Sc3TeSe (P21/m)

The starting structure is a calculated one from the Alexandria database (agm005788773).

How was it computed?
Structure relaxed by r2SCAN in the program VASP. Also run on that structure: the hybrid HSE06 (VASP). Relaxed separately: PBEsol (Quantum ESPRESSO) and the machine-learned potential SevenNet-0.

Computing times, on virtual CPUs of a shared Intel Xeon server
Method | k-points | One run
r2SCAN (VASP) | 5×8×4 | not given
r2SCAN (GPAW) | 5×8×4 | 17 min on 8 CPUs
PBEsol (Quantum ESPRESSO) | 5×8×4 | not given
TASK (VASP) | 5×8×4 | not given
HSE06 (VASP) | 6×8×4 | not given
SevenNet-0 | n/a | under 1 s on 1 CPU
One run is the wall time to compute the 10-atom cell from scratch, at fixed geometry with those k-points, plus any analysis of its bands, orbitals and charges, which differs between methods. HSE06 (VASP) takes its exact exchange from every second k-point along each axis.

HSE06 tends to make a metal's bands too wide and its moments too large, so a GGA is often nearer to measurement. The density of states is a broadened average over interpolated bands, and can be 20% or more from the value at the Fermi level itself.

Where are the atoms?
The crystal is monoclinic (P21/m). Its primitive cell in fractional coordinates:
a, b, c = 6.419, 3.901, 9.076 Å; α, β, γ = 90°, 94.18°, 90°
Sc 0.019 0.75 0.1715
Sc 0.981 0.25 0.8285
Sc 0.5175 0.75 0.178
Sc 0.4825 0.25 0.822
Sc 0.7003 0.75 0.5795
Sc 0.2997 0.25 0.4205
Se 0.7391 0.75 0.9321
Se 0.2609 0.25 0.0679
Te 0.2099 0.75 0.657
Te 0.7901 0.25 0.343

What does the calculation predict?
Property | r2SCAN | HSE06 | PBEsol | SevenNet-0
Formation energy (eV/atom) | −1.211 | n/a | −1.137 | −1.115
Volume per atom (Å³) | 22.67 | n/a | 21.62 | 22.42
Bulk modulus (GPa) | n/a | n/a | n/a | 71
Density of states at E_F (states/eV per atom) | 0.79 | 0.50 | 0.94 | n/a

It has no band gap in r2SCAN, and the states at the Fermi level are mainly Sc d. It has none in HSE06 either.

What is known of its stability?
At 0 K, SevenNet-0 finds a vibration that is very soft or unstable.